Monoclinic NiCu5Al4 from first principles

The starting structure is that of AlCu (C2/m), with 1/5 of the Al replaced by Ni in one ordered arrangement.

Method
Structure relaxed by r2SCAN in our DFT code. Relaxed separately: PBEsol (our DFT code) and the machine-learned potential PET-OMat-S.

Computing times, on virtual CPUs of a shared AMD EPYC server
Method | k-points | One run
r2SCAN (our DFT code) | 9×9×6 | 2.1 min on 2 CPUs
r2SCAN (VASP) | 9×9×6 | not given
PBEsol (our DFT code) | 9×9×6 | 2.5 min on 1 CPU
r2SCAN (our DFT code, second run) | 9×9×6 | 2.6 min on 1 CPU
HSE06 (our DFT code) | 9×9×6 | 2.2 min on 12 CPUs
PET-OMat-S | n/a | under 1 s on 1 CPU
One run is the wall time to compute the 10-atom cell from scratch, at fixed geometry with those k-points, plus any analysis of its bands, orbitals and charges, which differs between methods.

The properties listed below are for a state with no moment on Ni. The density of states is a broadened average over interpolated bands, and can be 20% or more from the value at the Fermi level itself.

Structure
The crystal is monoclinic (Cm). Its primitive cell in POSCAR format:
NiCu5Al4
1.0
-2.201 2.0355 -5.4119
-2.201 -2.0355 -5.4119
-3.8161 0 5.2688
Al Ni Cu
4 1 5
Direct
0.484 0.484 0.3711
0.2525 0.2525 0.4647
0.924 0.924 0.7416
0.5942 0.5942 0.048
0.3643 0.3643 0.8952
0.0023 0.0023 0.1638
0.2137 0.2137 0.0579
0.7272 0.7272 0.8324
0.0965 0.0965 0.6155
0.8413 0.8413 0.3097

Properties
Property | r2SCAN | PBEsol | PET-OMat-S
Formation energy (eV/atom) | −0.230 | −0.234 | −0.223
Volume per atom (Å³) | 13.13 | 13.04 | 13.42
Bulk modulus (GPa) | n/a | 135 | 120
Density of states at E_F (states/eV per atom) | 0.28 | 0.29 | n/a
Shear modulus (GPa) | n/a | 59 | 50
Debye temperature from elasticity (K) | n/a | 439 | 407
Highest phonon at Γ (cm⁻¹) | n/a | 395 | 382

It has no band gap in r2SCAN. It has none in HSE06 either. The force field EAM has no result, as it relaxes the parent to another structure.

Stability
At 0 K, PBEsol finds no imaginary vibration at the zone centre.